Computed properties of Cs3F2Br (P-3m1)

This crystal was built from Cs3F2Cl (P-3m1) by replacing Cl by Br.

We optimised the atoms and lattice with plane-wave r2SCAN in our DFT code, keeping the symmetry. We then ran the hybrid HSE06 (our DFT code) on the result. For comparison we relaxed it with PBEsol (our DFT code) and the machine-learned potential SevenNet-0+D3(BJ).

Computing times, on virtual CPUs of a shared AMD EPYC server
Method | k-points | One run
r2SCAN (our DFT code) | 7×7×3 | 28 s on 1 CPU
PBEsol (our DFT code) | 7×7×3 | 16 s on 1 CPU
r2SCAN+SOC (our DFT code) | 7×7×3 | 39 s on 1 CPU
MGGAC (VASP) | 7×7×3 | not given
HISS (our DFT code) | 4×4×2 | 41 s on 1 CPU
HSE06 (our DFT code) | 4×4×2 | 32 s on 1 CPU
HSE06+BSE (VASP) | 7×7×2 | not given
SevenNet-0+D3(BJ) | n/a | under 1 s on 1 CPU
One run is the wall time to compute the 6-atom cell from scratch, at fixed geometry with those k-points, plus any analysis of its bands, orbitals and charges, which differs between methods. The time of a method with +BSE in its name includes its semilocal bands and screening, but not the run whose gap it borrows.

The formation energy's elemental references include the Br2 molecule.

The crystal is trigonal (P-3m1). Its primitive cell in POSCAR format:
Cs3F2Br
1.0
4.4908 0 0
-2.2454 3.8892 0
0 0 11.3071
F Br Cs
2 1 3
Direct
0.3333 0.6667 0.8569
0.6667 0.3333 0.1431
0 0 0.5
0 0 0
0.3333 0.6667 0.2862
0.6667 0.3333 0.7138

Property | Method and value
Band gap (eV) | r2SCAN gives 4.82, HSE06 gives 5.42, PBEsol gives 4.26
Formation energy (eV/atom) | r2SCAN gives −2.576, PBEsol gives −2.377, SevenNet-0+D3(BJ) gives −2.452
Volume per atom (Å³) | r2SCAN gives 32.91, PBEsol gives 31.77, SevenNet-0+D3(BJ) gives 33.17
Mean static permittivity | r2SCAN gives 7.6, PBEsol gives 9.0
Bulk modulus (GPa) | PBEsol gives 20, SevenNet-0+D3(BJ) gives 18
Harmonic-mean electron mass (m_e) | r2SCAN gives 0.421, PBEsol gives 0.393
Harmonic-mean hole mass (m_e) | r2SCAN gives 2.56, PBEsol gives 2.38
Mean electronic permittivity | r2SCAN gives 2.43, PBEsol gives 2.61

In r2SCAN the gap is direct; the valence edge is mainly Br p; the conduction edge is mainly Cs s. Excitons were added by the Bethe-Salpeter equation (HSE06+BSE, in VASP), on PBEsol bands moved rigidly to the gap of HSE06. The equation's k-mesh and limited bands can put its refractive index 5% off, or 10% near the absorption edge. HSE06's gap is often 1 to 3 eV too narrow in a wide-gap crystal, and about 1 eV in a thin film, which puts the excitons too low by as much, and an index up to 15% too high. In HSE06+BSE, the mean refractive index at 589 nm is 1.72.

At 0 K, r2SCAN finds no imaginary vibration at the zone centre.